Relaxed structures: MnAuZn2

Films of MnAuZn2 with (100) faces were cut to different thicknesses. Each has the bulk's composition, and bare surfaces. The in-plane lattice was held at the bulk's, and all atoms relaxed.

The (100) surface of MnAuZn2 (I-4m2), 4.0 Å film, spin-polarized, relaxed in r2SCAN:
8
Lattice="4.0566 0 0 0 7.3102 0 0 0 15.0038" pbc="T T F"
Zn 0 1.729 6.429
Mn 2.028 3.72 6.353
Au 0 5.571 6.645
Zn 2.028 7.255 6.562
Au 2.028 1.916 8.359
Zn 0 3.599 8.442
Zn 2.028 5.384 8.575
Mn 0 0.065 8.651

The (100) surface of MnAuZn2 (I-4m2), 4.0 Å film, spin-polarized, relaxed in PBEsol:
8
Lattice="4.0077 0 0 0 7.18 0 0 0 15.0038" pbc="T T F"
Zn 0 1.783 6.447
Mn 2.004 3.631 6.492
Zn 2.004 7.13 6.524
Au 0 5.406 6.591
Au 2.004 1.816 8.413
Mn 0 0.041 8.511
Zn 0 3.54 8.48
Zn 2.004 5.373 8.557

The (100) surface of MnAuZn2 (I-4m2), 6.0 Å film, spin-polarized, relaxed in r2SCAN:
12
Lattice="4.0566 0 0 0 7.3102 0 0 0 17.0076" pbc="T T F"
Mn 2.028 3.646 6.347
Zn 0 1.797 6.398
Zn 2.028 7.299 6.538
Au 0 5.493 6.615
Mn 0 0.098 8.504
Au 2.028 1.923 8.504
Zn 0 3.601 8.504
Zn 2.028 5.426 8.504
Au 0 5.493 10.392
Zn 2.028 7.299 10.47
Zn 0 1.797 10.61
Mn 2.028 3.646 10.661

The (100) surface of MnAuZn2 (I-4m2), 6.0 Å film, spin-polarized, relaxed in PBEsol:
12
Lattice="4.0077 0 0 0 7.18 0 0 0 17.0076" pbc="T T F"
Zn 0 1.791 6.457
Mn 2.004 3.587 6.516
Zn 2.004 7.167 6.535
Au 0 5.382 6.602
Mn 0 0.051 8.504
Au 2.004 1.831 8.504
Zn 0 3.551 8.504
Zn 2.004 5.383 8.504
Au 0 5.382 10.406
Mn 2.004 3.587 10.492
Zn 2.004 7.167 10.472
Zn 0 1.791 10.55

The (100) surface of MnAuZn2 (I-4m2), 8.0 Å film, spin-polarized, relaxed in r2SCAN:
16
Lattice="4.0566 0 0 0 7.3102 0 0 0 19.0115" pbc="T T F"
Zn 0 1.811 6.435
Mn 2.028 3.641 6.365
Zn 2.028 7.28 6.521
Au 0 5.475 6.585
Mn 0 0.035 8.485
Au 2.028 1.884 8.493
Zn 0 3.657 8.527
Zn 2.028 5.458 8.516
Zn 2.028 0.002 10.485
Zn 0 1.803 10.495
Mn 2.028 3.69 10.526
Au 0 5.539 10.518
Au 2.028 1.82 12.426
Zn 0 3.625 12.49
Zn 2.028 5.466 12.577
Mn 0 7.296 12.647

The (100) surface of MnAuZn2 (I-4m2), 8.0 Å film, spin-polarized, relaxed in PBEsol:
16
Lattice="4.0077 0 0 0 7.18 0 0 0 19.0115" pbc="T T F"
Zn 0 1.811 6.485
Mn 2.004 3.59 6.461
Zn 2.004 7.142 6.544
Au 0 5.362 6.586
Mn 0 0.016 8.487
Au 2.004 1.834 8.494
Zn 0 3.595 8.547
Zn 2.004 5.37 8.536
Zn 2.004 0.005 10.464
Zn 0 1.78 10.475
Mn 2.004 3.606 10.525
Au 0 5.424 10.517
Au 2.004 1.772 12.426
Zn 0 3.552 12.467
Zn 2.004 5.401 12.527
Mn 0 0 12.551
